Relaxed structures: LiSb3O8

In LiSb3O8, one Li atom in 4 was replaced by Mg, Zn or Pd. All runs used one cell of 48 atoms, in which the atoms and the lattice relaxed.

LiSb3O8 (P21/c), relaxed in r2SCAN:
{"group": "P2_1/c", "cell": {"a": 5.624, "b": 4.72, "c": 10.301, "beta": 96.44}, "sites": [["Li", "2a", 0, 0, 0], ["O", "4e", 0.0137, 0.6906, 0.6763], ["O", "4e", 0.2355, 0.1691, 0.5816], ["O", "4e", 0.2821, 0.7068, 0.4204], ["O", "4e", 0.4787, 0.2179, 0.326], ["Sb", "2d", 0.5, 0, 0.5], ["Sb", "4e", 0.2367, 0.5211, 0.2514]]}

LiSb3O8 (P21/c), relaxed in r2SCAN+D3(BJ)-ATM:
{"group": "P2_1/c", "cell": {"a": 5.611, "b": 4.707, "c": 10.278, "beta": 96.47}, "sites": [["Li", "2a", 0, 0, 0], ["O", "4e", 0.0139, 0.6911, 0.6759], ["O", "4e", 0.2351, 0.1704, 0.5814], ["O", "4e", 0.2818, 0.7062, 0.4206], ["O", "4e", 0.4788, 0.2175, 0.3259], ["Sb", "2d", 0.5, 0, 0.5], ["Sb", "4e", 0.2365, 0.5203, 0.2513]]}

Mg substituting for Li in LiSb3O8 (P21/c), 1 in 4, relaxed in r2SCAN:
48
Lattice="-5.6513 4.7267 0.0193 -5.6542 -4.7301 0.0054 4.4638 0.0164 10.3061" pbc="T T T"
Sb -2.827 -2.365 0.003
Li -5.653 -0.002 0.012
Li 0 0 0
Sb -2.826 2.363 0.01
O -4.413 -3.186 0.836
O -7.337 0.981 0.835
O -1.686 0.985 0.842
O -4.414 1.565 0.857
O -8.563 -1.336 1.816
O -2.92 -1.345 1.801
O -5.778 -0.914 1.835
O -5.784 3.835 1.849
Sb -4.598 -2.283 2.564
Sb -7.279 0.092 2.569
Sb -1.647 0.08 2.562
Sb -4.615 2.461 2.602
O -0.461 1.463 3.349
O -3.319 -3.709 3.366
O -3.332 1.025 3.379
O -6.112 1.454 3.351
O -4.572 -1.414 4.346
O -7.461 -0.822 4.343
O -1.834 -0.795 4.326
O -4.544 3.349 4.347
Li -0.595 -2.357 5.156
Sb -3.421 0.006 5.165
Sb 2.232 0.008 5.153
Mg -0.594 2.372 5.163
O -2.298 -3.336 5.984
O -5.008 0.808 6.005
O 0.62 0.835 5.988
O -2.27 1.427 5.985
O -6.38 -1.45 6.982
O -0.73 -1.441 6.979
O -3.51 -1.012 6.952
O -3.523 3.722 6.965
Sb -2.227 -2.448 7.729
Sb -5.194 -0.067 7.769
Sb 0.437 -0.079 7.762
Sb -2.244 2.296 7.766
O -1.058 -3.822 8.481
O -1.064 0.927 8.496
O 1.722 1.349 8.515
O -3.922 1.358 8.53
O -2.428 -1.552 9.474
O -5.156 -0.972 9.489
O 0.496 -0.968 9.495
O -2.428 3.199 9.495

Mg substituting for Li in LiSb3O8 (P21/c), 1 in 4, relaxed in PBEsol:
48
Lattice="-5.6678 4.7374 0.0238 -5.6722 -4.7425 0.0084 4.4707 0.0187 10.343" pbc="T T T"
Sb -2.836 -2.371 0.004
Li -5.67 -0.003 0.016
Li 0 0 0
Sb -2.834 2.369 0.012
O -4.429 -3.201 0.841
O -7.344 0.982 0.837
O -1.676 0.986 0.84
O -4.43 1.564 0.864
O -8.592 -1.337 1.826
O -2.931 -1.346 1.807
O -5.799 -0.911 1.829
O -5.805 3.85 1.845
Sb -4.615 -2.283 2.574
Sb -7.301 0.099 2.586
Sb -1.655 0.086 2.575
Sb -4.63 2.474 2.613
O -3.33 -3.715 3.382
O -3.341 1.033 3.397
O -6.129 1.463 3.384
O -0.461 1.47 3.371
O -1.838 -0.8 4.346
O -4.598 -1.418 4.367
O -7.485 -0.828 4.364
O -4.575 3.356 4.374
Li -0.601 -2.362 5.176
Sb -3.435 0.007 5.188
Sb 2.235 0.009 5.172
Mg -0.599 2.378 5.183
O -2.294 -3.343 6.001
O -5.031 0.813 6.029
O 0.616 0.842 6.011
O -2.272 1.432 6.008
O -6.409 -1.456 7.004
O -0.74 -1.449 6.991
O -3.528 -1.019 6.978
O -3.539 3.728 6.994
Sb -2.239 -2.461 7.762
Sb -5.215 -0.073 7.8
Sb 0.432 -0.085 7.789
Sb -2.254 2.297 7.802
O -1.064 -3.836 8.53
O -1.07 0.924 8.546
O 1.722 1.35 8.549
O -3.938 1.359 8.568
O -2.44 -1.55 9.511
O -5.194 -0.973 9.535
O 0.474 -0.969 9.538
O -2.44 3.215 9.534

Mg substituting for Li in LiSb3O8 (P21/c), 1 in 4, relaxed in r2SCAN+D3(BJ)-ATM:
48
Lattice="-5.6387 4.7124 0.0209 -5.6414 -4.7156 0.0078 4.4502 0.0155 10.282" pbc="T T T"
Sb -2.821 -2.358 0.004
Li -5.64 -0.002 0.014
Li 0 0 0
Sb -2.819 2.356 0.01
O -4.405 -3.184 0.833
O -7.317 0.977 0.834
O -1.679 0.981 0.839
O -4.405 1.553 0.855
O -8.546 -1.333 1.816
O -2.915 -1.343 1.799
O -5.765 -0.913 1.828
O -5.771 3.821 1.842
Sb -4.59 -2.28 2.559
Sb -7.263 0.089 2.566
Sb -1.644 0.076 2.557
Sb -4.607 2.45 2.597
O -0.462 1.455 3.344
O -3.313 -3.699 3.359
O -3.324 1.021 3.372
O -6.1 1.447 3.351
O -4.565 -1.411 4.338
O -7.445 -0.825 4.337
O -1.83 -0.799 4.319
O -4.539 3.337 4.341
Li -0.596 -2.35 5.145
Sb 2.225 0.008 5.141
Sb -3.415 0.006 5.155
Mg -0.594 2.364 5.151
O -2.291 -3.325 5.97
O -5 0.811 5.992
O 0.615 0.838 5.974
O -2.265 1.423 5.973
O -3.506 -1.009 6.939
O -6.368 -1.442 6.966
O -0.73 -1.435 6.959
O -3.517 3.711 6.952
Sb -2.223 -2.437 7.714
Sb 0.433 -0.077 7.745
Sb -5.186 -0.064 7.754
Sb -2.24 2.292 7.752
O -1.059 -3.809 8.469
O -1.064 0.926 8.483
O 1.716 1.345 8.495
O -3.915 1.355 8.512
O -2.425 -1.54 9.456
O -5.151 -0.969 9.472
O 0.487 -0.965 9.477
O -2.425 3.197 9.477

Zn substituting for Li in LiSb3O8 (P21/c), 1 in 4, relaxed in r2SCAN:
48
Lattice="-5.6525 4.7285 0.0191 -5.6599 -4.7373 0.0064 4.4659 0.0173 10.3083" pbc="T T T"
Sb -2.83 -2.369 0.003
Li -5.656 -0.004 0.013
Li 0 0 0
Sb -2.826 2.364 0.01
O -4.416 -3.19 0.834
O -7.341 0.978 0.833
O -1.687 0.984 0.842
O -4.415 1.567 0.857
O -8.569 -1.341 1.815
O -2.922 -1.349 1.8
O -5.783 -0.918 1.834
O -5.786 3.835 1.85
Sb -4.602 -2.288 2.563
Sb -7.283 0.091 2.567
Sb -1.652 0.076 2.561
Sb -4.615 2.462 2.602
O -6.113 1.453 3.348
O -0.458 1.46 3.344
O -3.324 -3.713 3.366
O -3.332 1.025 3.379
O -4.567 -1.414 4.34
O -7.467 -0.819 4.341
O -1.834 -0.795 4.327
O -4.543 3.348 4.347
Li -0.597 -2.36 5.157
Sb -3.423 0.004 5.167
Sb 2.233 0.009 5.154
Zn -0.593 2.373 5.164
O -2.304 -3.34 5.987
O -5.012 0.804 6.007
O 0.62 0.827 5.992
O -2.28 1.422 5.994
O -6.388 -1.452 6.99
O -0.734 -1.444 6.986
O -3.514 -1.017 6.955
O -3.522 3.721 6.968
Sb -2.231 -2.454 7.732
Sb -5.195 -0.068 7.773
Sb 0.436 -0.083 7.767
Sb -2.244 2.296 7.77
O -1.06 -3.827 8.484
O -1.063 0.927 8.5
O 1.722 1.349 8.518
O -3.924 1.357 8.534
O -2.432 -1.558 9.477
O -5.159 -0.976 9.492
O 0.495 -0.97 9.5
O -2.43 3.198 9.499

Zn substituting for Li in LiSb3O8 (P21/c), 1 in 4, relaxed in PBEsol:
48
Lattice="-5.6682 4.7383 0.0228 -5.6775 -4.7494 0.0082 4.4741 0.0202 10.3433" pbc="T T T"
Sb -2.839 -2.375 0.004
Li -5.673 -0.006 0.015
Li 0 0 0
Sb -2.834 2.369 0.011
O -4.432 -3.205 0.839
O -7.347 0.978 0.833
O -1.676 0.986 0.84
O -4.43 1.565 0.863
O -2.933 -1.35 1.806
O -8.596 -1.342 1.824
O -5.803 -0.916 1.827
O -5.806 3.851 1.844
Sb -4.62 -2.288 2.573
Sb -7.304 0.097 2.582
Sb -1.659 0.082 2.574
Sb -4.63 2.475 2.612
O -3.334 -3.719 3.38
O -3.343 1.03 3.395
O -6.13 1.462 3.379
O -0.459 1.468 3.371
O -1.84 -0.804 4.344
O -4.596 -1.419 4.364
O -7.488 -0.827 4.361
O -4.573 3.355 4.373
Li -0.602 -2.365 5.176
Sb -3.436 0.005 5.187
Sb 2.237 0.01 5.172
Zn -0.597 2.379 5.183
O -2.299 -3.346 6.001
O -5.031 0.813 6.03
O 0.617 0.836 6.013
O -2.276 1.428 6.01
O -6.412 -1.459 7.003
O -0.742 -1.453 6.995
O -3.529 -1.021 6.98
O -3.537 3.728 6.994
Sb -2.242 -2.466 7.762
Sb -5.212 -0.073 7.8
Sb 0.432 -0.088 7.792
Sb -2.252 2.297 7.801
O -1.066 -3.842 8.53
O -1.069 0.925 8.547
O -3.938 1.359 8.568
O 1.725 1.351 8.55
O -2.441 -1.555 9.512
O -5.195 -0.977 9.534
O 0.475 -0.969 9.541
O -2.44 3.214 9.535

Zn substituting for Li in LiSb3O8 (P21/c), 1 in 4, relaxed in r2SCAN+D3(BJ)-ATM:
48
Lattice="-5.6399 4.7144 0.021 -5.6471 -4.7231 0.0088 4.452 0.0166 10.2845" pbc="T T T"
Sb -2.824 -2.362 0.004
Li -5.644 -0.004 0.015
Li 0 0 0
Sb -2.82 2.357 0.01
O -4.407 -3.188 0.831
O -7.321 0.974 0.832
O -1.681 0.98 0.839
O -4.406 1.554 0.855
O -8.551 -1.338 1.816
O -2.917 -1.347 1.798
O -5.771 -0.918 1.827
O -5.773 3.822 1.843
Sb -4.594 -2.285 2.558
Sb -7.267 0.089 2.564
Sb -1.648 0.072 2.556
Sb -4.606 2.451 2.598
O -6.102 1.447 3.348
O -0.459 1.452 3.339
O -3.318 -3.703 3.358
O -3.324 1.021 3.372
O -4.559 -1.41 4.332
O -7.451 -0.822 4.335
O -1.83 -0.799 4.32
O -4.538 3.337 4.342
Li -0.598 -2.353 5.147
Sb 2.226 0.008 5.142
Sb -3.418 0.004 5.157
Zn -0.594 2.366 5.153
O -2.297 -3.329 5.973
O -5.005 0.807 5.994
O 0.616 0.83 5.979
O -2.276 1.418 5.983
O -3.511 -1.013 6.942
O -6.376 -1.444 6.975
O -0.733 -1.439 6.966
O -3.517 3.711 6.956
Sb -2.229 -2.443 7.717
Sb -5.187 -0.065 7.758
Sb 0.432 -0.081 7.751
Sb -2.241 2.293 7.757
O -1.062 -3.814 8.472
O -1.064 0.926 8.487
O 1.716 1.346 8.499
O -3.918 1.355 8.516
O -2.429 -1.546 9.459
O -5.155 -0.972 9.475
O 0.486 -0.966 9.482
O -2.428 3.196 9.483

Pd substituting for Li in LiSb3O8 (P21/c), 1 in 4, spin-polarized, relaxed in r2SCAN:
48
Lattice="-5.6624 4.743 0.0294 -5.6783 -4.762 0.0154 4.4594 0.0227 10.3476" pbc="T T T"
Sb -2.839 -2.381 0.008
Li -5.67 -0.009 0.022
Li 0 0 0
Sb -2.831 2.371 0.015
O -4.426 -3.202 0.826
O -7.361 0.977 0.842
O -1.706 0.972 0.837
O -4.422 1.579 0.869
O -8.589 -1.351 1.834
O -2.931 -1.361 1.801
O -5.808 -0.924 1.848
O -5.811 3.828 1.86
Sb -4.61 -2.299 2.55
Sb -7.306 0.101 2.577
Sb -1.665 0.067 2.562
Sb -4.62 2.472 2.618
O -0.428 1.432 3.273
O -3.341 -3.724 3.377
O -3.329 1.041 3.402
O -6.121 1.456 3.36
O -4.532 -1.404 4.312
O -1.83 -0.769 4.35
O -7.501 -0.785 4.356
O -4.547 3.357 4.368
Li -0.609 -2.37 5.182
Sb -3.441 0.002 5.196
Sb 2.23 0.011 5.174
Pd -0.601 2.383 5.189
O -2.334 -3.354 6.024
O -5.052 0.773 6.043
O 0.62 0.789 6.036
O -2.35 1.408 6.081
O -0.76 -1.452 7.032
O -3.552 -1.037 6.991
O -3.541 3.728 7.016
O -6.454 -1.429 7.119
Sb -2.261 -2.468 7.774
Sb -5.217 -0.063 7.83
Sb 0.425 -0.097 7.816
Sb -2.271 2.302 7.842
O -1.07 -3.824 8.533
O -1.073 0.928 8.545
O -3.95 1.365 8.592
O 1.707 1.355 8.559
O -2.46 -1.575 9.524
O -5.175 -0.969 9.555
O 0.48 -0.974 9.551
O -2.455 3.205 9.567

Pd substituting for Li in LiSb3O8 (P21/c), 1 in 4, spin-polarized, relaxed in PBEsol:
48
Lattice="-5.6759 4.746 0.0362 -5.6976 -4.7717 0.016 4.4657 0.032 10.3801" pbc="T T T"
Sb -2.849 -2.386 0.008
Li -5.687 -0.013 0.026
Li 0 0 0
Sb -2.838 2.373 0.018
O -4.441 -3.219 0.832
O -7.363 0.975 0.846
O -1.69 0.977 0.839
O -4.434 1.571 0.876
O -8.617 -1.354 1.842
O -2.944 -1.36 1.806
O -5.826 -0.928 1.838
O -5.828 3.837 1.855
Sb -4.627 -2.302 2.562
Sb -7.322 0.099 2.595
Sb -1.672 0.071 2.577
Sb -4.633 2.48 2.629
O -0.428 1.437 3.32
O -3.344 -3.728 3.393
O -3.339 1.042 3.416
O -6.133 1.458 3.394
O -4.576 -1.413 4.347
O -7.514 -0.814 4.385
O -1.842 -0.788 4.364
O -4.579 3.361 4.393
Li -0.616 -2.37 5.198
Sb -3.454 0.003 5.216
Sb 2.233 0.016 5.19
Pd -0.605 2.389 5.208
O -2.329 -3.355 6.039
O 0.606 0.821 6.047
O -5.066 0.794 6.069
O -2.331 1.419 6.086
O -0.774 -1.451 7.039
O -3.568 -1.036 7.017
O -3.564 3.735 7.04
O -6.479 -1.43 7.113
Sb -2.275 -2.474 7.803
Sb 0.414 -0.093 7.837
Sb -5.236 -0.065 7.856
Sb -2.281 2.308 7.87
O -1.079 -3.831 8.577
O -1.082 0.934 8.594
O -3.964 1.366 8.626
O 1.71 1.361 8.59
O -2.474 -1.564 9.556
O -5.218 -0.97 9.593
O 0.455 -0.968 9.586
O -2.467 3.225 9.6

Pd substituting for Li in LiSb3O8 (P21/c), 1 in 4, spin-polarized, relaxed in r2SCAN+D3(BJ)-ATM:
48
Lattice="-5.6498 4.7289 0.0311 -5.6661 -4.7483 0.0178 4.4458 0.0222 10.3245" pbc="T T T"
Sb -2.833 -2.374 0.009
Li -5.658 -0.01 0.024
Li 0 0 0
Sb -2.825 2.364 0.016
O -4.417 -3.201 0.823
O -7.341 0.974 0.84
O -1.699 0.969 0.834
O -4.412 1.566 0.867
O -2.926 -1.359 1.798
O -8.571 -1.349 1.833
O -5.795 -0.924 1.841
O -5.798 3.813 1.852
Sb -4.602 -2.296 2.544
Sb -7.291 0.098 2.573
Sb -1.661 0.063 2.557
Sb -4.611 2.461 2.613
O -0.427 1.424 3.268
O -3.334 -3.713 3.37
O -3.32 1.037 3.395
O -6.109 1.449 3.36
O -4.525 -1.4 4.302
O -7.486 -0.788 4.349
O -1.825 -0.773 4.343
O -4.542 3.346 4.361
Li -0.61 -2.363 5.171
Sb -3.435 0.001 5.187
Sb 2.223 0.011 5.162
Pd -0.602 2.376 5.178
O -2.328 -3.343 6.012
O -5.045 0.776 6.03
O 0.617 0.791 6.025
O -2.345 1.403 6.071
O -0.761 -1.446 7.014
O -3.55 -1.034 6.978
O -3.536 3.716 7.004
O -6.443 -1.421 7.105
Sb -2.259 -2.458 7.76
Sb -5.209 -0.06 7.816
Sb 0.421 -0.095 7.8
Sb -2.268 2.299 7.829
O -1.072 -3.81 8.522
O -1.075 0.927 8.533
O 1.701 1.351 8.54
O -3.944 1.361 8.575
O -2.458 -1.563 9.506
O -5.171 -0.966 9.539
O 0.471 -0.971 9.533
O -2.453 3.204 9.55
